Crystal record: MnFe2Rh (I4/mmm)

This crystal was derived from CrFe2Rh (I4/mmm) by replacing Cr by Mn.

Structure relaxed by PBEsol in our DFT code. Also run on that structure: vdW-DF-cx+SOC (VASP). Relaxed separately: the machine-learned potential MACE-MPA-0 and r2SCAN (our DFT code).

Computing times, on virtual CPUs of a shared AMD EPYC server
Method | k-points | One run
PBEsol (our DFT code) | 14×14×14 | 71 s on 1 CPU
vdW-DF-cx+SOC (VASP) | 14×14×14 | not given
r2SCAN (our DFT code) | 14×14×14 | 54 s on 1 CPU
MACE-MPA-0 | n/a | under 1 s on 1 CPU
PBEsol+DMFT (w2dynamics) | 18×18×18 | not given
One run is the wall time to compute the 4-atom cell from scratch, at fixed geometry with those k-points, plus any analysis of its bands, orbitals and charges, which differs between methods. DMFT's k-points and times are for primitive cells, which can have fewer atoms, and one run covers its bands and all the iterations of its loop.

The formation energy's elemental references include antiferromagnetic fcc Mn. The Fermi velocity is from interpolated bands, which at times puts it 10 to 20% too low. The density of states is a broadened average over interpolated bands, and can be 20% or more from the value at the Fermi level itself. The spins were started parallel, and another order may lie lower.

Property | Method and value
Formation energy (eV/atom) | MACE-MPA-0 gives −0.002
Spin moment per atom (μB) | vdW-DF-cx+SOC gives 0.72, r2SCAN gives 2.52
Volume per atom (Å³) | MACE-MPA-0 gives 12.56
Bulk modulus (GPa) | MACE-MPA-0 gives 137
Density of states at E_F (states/eV per atom) | vdW-DF-cx+SOC gives 1.56, r2SCAN gives 0.82
Mean Fermi velocity (10⁵ m/s) | r2SCAN gives 4.0

The hybrid HSE06 in our DFT code has no result, as its electronic state failed the program's own checks. Dynamical mean-field theory (PBEsol+DMFT in w2dynamics; U = 6.6 eV and J = 0.82 eV on Fe d; U = 6 eV and J = 0.76 eV on Mn d; U = 4.5 eV and J = 0.67 eV on Rh d) describes the paramagnet at 600 K. Such results depend on U and J. The paramagnet is a bad metal, in which d electrons of Mn scatter too strongly to form quasiparticles, so it has no mass enhancement. It has unscreened d moments of up to 2.3 μB.

At 0 K, PBEsol finds no imaginary vibration at the zone centre, though r2SCAN finds it unstable against strain.

data_MnFe2Rh
_symmetry_space_group_name_H-M 'I4/mmm'
_symmetry_Int_Tables_number 139
_cell_length_a 3.592
_cell_length_b 3.592
_cell_length_c 7.343
_cell_angle_alpha 90
_cell_angle_beta 90
_cell_angle_gamma 90
loop_
_atom_site_label
_atom_site_fract_x
_atom_site_fract_y
_atom_site_fract_z
Mn1 0 0 0
Fe1 0 0.5 0.25
Rh1 0 0 0.5